Computed properties of TaNb3W2C6 (Amm2)

TaNb3W2C6 was built from TaNb3W2N6 (Amm2; itself made from NbN by substitution) by replacing N by C.

VASP relaxed the cell in PBEsol, with PBE PAW potentials (C, Nb_sv, Ta_pv, W_sv), a 520 eV cutoff, Gaussian smearing of 0.1 eV. A copy was also relaxed with the machine-learned potential PET-OMat-S.

Computing times, on virtual CPUs of a shared server
Method | k-points | One run
PBEsol (VASP) | 11×6×11 | 3.1 min on 6 CPUs
LAK (VASP) | 11×6×11 | 3.6 min on 8 CPUs
PET-OMat-S | n/a | under 1 s on 1 CPU
One run is the wall time to compute the 12-atom cell from scratch, at fixed geometry with those k-points, plus any analysis of its bands, orbitals and charges, which differs between methods.

The density of states is a broadened average over interpolated bands, and can be 20% or more from the value at the Fermi level itself. The formation energy's elemental references include diamond-cubic C.

Formation energy (eV/atom): PBEsol gives −0.362, PET-OMat-S gives −0.309
Volume per atom (Å³): PBEsol gives 10.66, PET-OMat-S gives 11.00
Bulk modulus (GPa): PET-OMat-S gives 312
Density of states within 0.4 eV of E_F (states/eV per atom): PBEsol gives 0.46

It has no band gap in PBEsol, and the states at the Fermi level are mainly Nb d and W d.

At 0 K, PET-OMat-S finds no imaginary vibration in a supercell of 48 atoms.

{"space_group": "Amm2 (No. 38)", "abc_angstrom": [5.358, 3.028, 15.772], "angles": [90, 90, 90], "sites": [["C", "4c", 0.2555, 0, 0.9985], ["C", "4c", 0.2506, 0, 0.3333], ["C", "4c", 0.2437, 0, 0.6682], ["Nb", "2a", 0, 0, 0.8873], ["Nb", "2b", 0.5, 0, 0.7785], ["Nb", "2b", 0.5, 0, 0.1111], ["Ta", "2a", 0, 0, 0.556], ["W", "2b", 0.5, 0, 0.4435], ["W", "2a", 0, 0, 0.2236]]}